Computed properties of C26H12F6P2S4 (P-1)

This crystal was built from C26H12F6N2S4 (P-1) by replacing N by P.

We optimised the atoms and lattice with plane-wave rVV10 in our DFT code, keeping the symmetry. We then ran the hybrid HSE06+D3(BJ) (VASP) on the result.

Computing times, on virtual CPUs of a shared AMD EPYC server
Method | k-points | One run
rVV10 (our DFT code) | 4×3×1 | 96 s on 4 CPUs
r2SCAN+D3(BJ) (VASP) | 4×3×1 | not given
r2SCAN+D3(BJ) (our DFT code) | 4×3×1 | 74 s on 4 CPUs
TASK (VASP) | 4×3×1 | not given
r2SCANh (our DFT code) | 2×2×1 | 74 s on 6 CPUs
HSE06+D3(BJ) (VASP) | 3×2×1 | not given
One run is the wall time to compute the 100-atom cell from scratch, at fixed geometry with those k-points, plus any analysis of its bands, orbitals and charges, which differs between methods. Semilocal runs correct the energies, forces and stresses of HSE06+D3(BJ) (VASP) for a coarse k-mesh, and a single run's time leaves them out.

The formation energy's elemental references include diamond-cubic C, orthorhombic P and the S8 molecule. The HSE06+D3(BJ) k-mesh is coarse, which can put its gap about 0.05 eV off.

The crystal is triclinic (P-1). Its primitive cell in extended XYZ format, in Å:
100
Lattice="6.2825 -0.039 -0.0825 -1.0856 8.2701 -0.3063 -1.5655 -4.4233 22.6637" pbc="T T T"
H 0.758 -1.785 14.932
H 2.874 5.593 7.343
H 0.998 -3.094 17.181
H 2.634 6.902 5.094
H 0.833 4.254 18.804
H 2.799 -0.446 3.471
H 1.859 3.107 20.726
H 1.772 0.701 1.549
H -0.835 2.485 18.507
H 4.466 1.323 3.768
H -1.859 3.598 16.571
H 5.491 0.21 5.703
H 0.357 2.175 8.255
H 3.274 1.632 14.019
H 0.261 3.609 6.072
H 3.371 0.199 16.203
H 1.991 2.976 4.66
H 1.64 0.832 17.615
H 1.251 4.104 2.6
H 2.38 -0.296 19.674
H 5.079 6.068 2.281
H -1.448 -2.26 19.994
H -0.466 5.02 4.453
H 4.097 -1.213 17.822
C 2.962 -0.072 11.155
C 0.669 3.88 11.12
C 4.318 -0.375 11.312
C -0.687 4.183 10.962
C 3.172 -1.549 13.276
C 0.459 5.357 8.998
C 4.116 1.099 9.194
C -0.484 2.709 13.081
C 2.85 -2.244 14.494
C 0.782 6.051 7.78
C 1.677 -2.279 15.247
C 1.954 6.087 7.028
C 1.808 -2.995 16.461
C 1.823 6.802 5.814
C 1.988 4.737 16.355
C 1.643 -0.929 5.919
C 2.545 4.002 17.487
C 1.086 -0.194 4.787
C 1.836 3.843 18.701
C 1.795 -0.035 3.574
C 2.416 3.197 19.794
C 1.215 0.61 2.481
C 3.722 2.692 19.697
C -0.09 1.115 2.578
C -1.848 2.873 18.583
C 5.48 0.935 3.691
C 3.852 3.473 17.413
C -0.22 0.335 4.861
C 4.48 1.855 8.025
C -0.848 1.953 14.249
C -0.56 2.371 7.701
C 4.192 1.437 14.574
C -0.617 3.156 6.529
C 4.249 0.651 15.746
C 4.389 3.246 5.917
C -0.757 0.562 16.358
C 3.954 3.911 4.695
C -0.322 -0.103 17.58
C 2.664 3.68 4.168
C 0.967 0.128 18.107
C 2.242 4.306 2.999
C 1.389 -0.498 19.276
C 3.106 5.176 2.325
C 0.525 -1.368 19.95
C 4.399 5.407 2.818
C -0.767 -1.599 19.457
C 4.814 4.785 3.992
C -1.183 -0.977 18.283
C -1.908 2.026 20.939
C 5.539 1.781 1.336
C 2.655 5.836 1.053
C 0.976 -2.028 21.222
P 4.812 -1.381 12.692
P -1.18 5.189 9.583
P 2.478 0.958 9.786
P 1.154 2.85 12.489
F -0.542 2.016 20.82
F 4.173 1.792 1.454
F 3.994 0.664 20.944
F -0.362 3.143 1.331
F -2.215 2.596 22.135
F 5.847 1.211 0.139
F 3.289 5.341 -0.054
F 0.343 -1.534 22.329
F 2.914 7.194 1.056
F 0.718 -3.386 21.218
F 1.314 5.692 0.856
F 2.317 -1.884 21.419
S 1.921 -0.735 12.376
S 1.711 4.543 9.899
S -0.92 0.322 10.178
S 4.551 3.486 12.097
S 3.024 5.121 14.999
S 0.608 -1.313 7.276
S 3.239 2.37 6.904
S 0.392 1.438 15.371

Band gap (eV): rVV10 gives 1.15, HSE06+D3(BJ) gives 1.68
Formation energy (eV/atom): rVV10 gives −0.275
Volume per atom (Å³): rVV10 gives 11.67
Bulk modulus (GPa): rVV10 gives 14

In rVV10 the gap is nearly direct; the valence edge is mainly C p and P p; the conduction edge is mainly C p.

At 0 K, rVV10 finds no imaginary vibration at the zone centre.